Relaxed structures: AuZn

In AuZn, every Zn atom was replaced by Ga or In. Each began in the structure of AuZn, and the atoms and the lattice relaxed within its symmetry.

AuZn (I41/amd), relaxed in r2SCAN (our DFT code):
{"group": "I4_1/amd", "origin": 2, "cell": {"a": 3.814, "c": 8.605}, "sites": [["Au", "4a", 0, 0.25, 0.875], ["Zn", "4b", 0, 0.25, 0.375]]}

AuZn (I41/amd), relaxed in PBEsol (our DFT code):
{"group": "I4_1/amd", "origin": 2, "cell": {"a": 3.796, "c": 8.522}, "sites": [["Au", "4a", 0, 0.25, 0.875], ["Zn", "4b", 0, 0.25, 0.375]]}

AuZn (I41/amd), relaxed in LDA (GPAW):
{"group": "I4_1/amd", "origin": 2, "cell": {"a": 3.757, "c": 8.49}, "sites": [["Au", "4a", 0, 0.25, 0.875], ["Zn", "4b", 0, 0.25, 0.375]]}

AuZn (I41/amd), relaxed in r2SCAN-L (VASP):
{"group": "I4_1/amd", "origin": 2, "cell": {"a": 3.845, "c": 8.706}, "sites": [["Au", "4b", 0, 0.25, 0.375], ["Zn", "4a", 0, 0.25, 0.875]]}

AuZn (I41/amd), relaxed in WC (SIESTA):
{"group": "I4_1/amd", "origin": 2, "cell": {"a": 3.815, "c": 8.532}, "sites": [["Au", "4a", 0, 0.25, 0.875], ["Zn", "4b", 0, 0.25, 0.375]]}

AuGa (I41/amd), unstable to distortion according to a learned potential, relaxed in r2SCAN (our DFT code):
{"group": "I4_1/amd", "origin": 2, "cell": {"a": 4.068, "c": 8.299}, "sites": [["Au", "4b", 0, 0.25, 0.375], ["Ga", "4a", 0, 0.25, 0.875]]}

AuGa (I41/amd), unstable to distortion according to a learned potential, relaxed in PBEsol (our DFT code):
{"group": "I4_1/amd", "origin": 2, "cell": {"a": 4.049, "c": 8.211}, "sites": [["Au", "4a", 0, 0.25, 0.875], ["Ga", "4b", 0, 0.25, 0.375]]}

AuGa (I41/amd), unstable to distortion according to a learned potential, relaxed in LDA (GPAW):
{"group": "I4_1/amd", "origin": 2, "cell": {"a": 4.017, "c": 8.178}, "sites": [["Au", "4a", 0, 0.25, 0.875], ["Ga", "4b", 0, 0.25, 0.375]]}

AuGa (I41/amd), unstable to distortion according to a learned potential, relaxed in r2SCAN-L (VASP):
{"group": "I4_1/amd", "origin": 2, "cell": {"a": 4.113, "c": 8.37}, "sites": [["Au", "4a", 0, 0.25, 0.875], ["Ga", "4b", 0, 0.25, 0.375]]}

AuGa (I41/amd), unstable to distortion according to a learned potential, relaxed in WC (SIESTA):
{"group": "I4_1/amd", "origin": 2, "cell": {"a": 4.074, "c": 8.316}, "sites": [["Au", "4a", 0, 0.25, 0.875], ["Ga", "4b", 0, 0.25, 0.375]]}

AuIn (I41/amd), unstable to distortion according to a learned potential, relaxed in r2SCAN (our DFT code):
{"group": "I4_1/amd", "origin": 2, "cell": {"a": 4.275, "c": 8.894}, "sites": [["Au", "4a", 0, 0.25, 0.875], ["In", "4b", 0, 0.25, 0.375]]}

AuIn (I41/amd), unstable to distortion according to a learned potential, relaxed in PBEsol (our DFT code):
{"group": "I4_1/amd", "origin": 2, "cell": {"a": 4.24, "c": 8.796}, "sites": [["Au", "4a", 0, 0.25, 0.875], ["In", "4b", 0, 0.25, 0.375]]}

AuIn (I41/amd), unstable to distortion according to a learned potential, relaxed in LDA (GPAW):
{"group": "I4_1/amd", "origin": 2, "cell": {"a": 4.194, "c": 8.706}, "sites": [["Au", "4b", 0, 0.25, 0.375], ["In", "4a", 0, 0.25, 0.875]]}

AuIn (I41/amd), unstable to distortion according to a learned potential, relaxed in r2SCAN-L (VASP):
{"group": "I4_1/amd", "origin": 2, "cell": {"a": 4.326, "c": 9.011}, "sites": [["Au", "4a", 0, 0.25, 0.875], ["In", "4b", 0, 0.25, 0.375]]}

AuIn (I41/amd), unstable to distortion according to a learned potential, relaxed in WC (SIESTA):
{"group": "I4_1/amd", "origin": 2, "cell": {"a": 4.281, "c": 8.826}, "sites": [["Au", "4a", 0, 0.25, 0.875], ["In", "4b", 0, 0.25, 0.375]]}
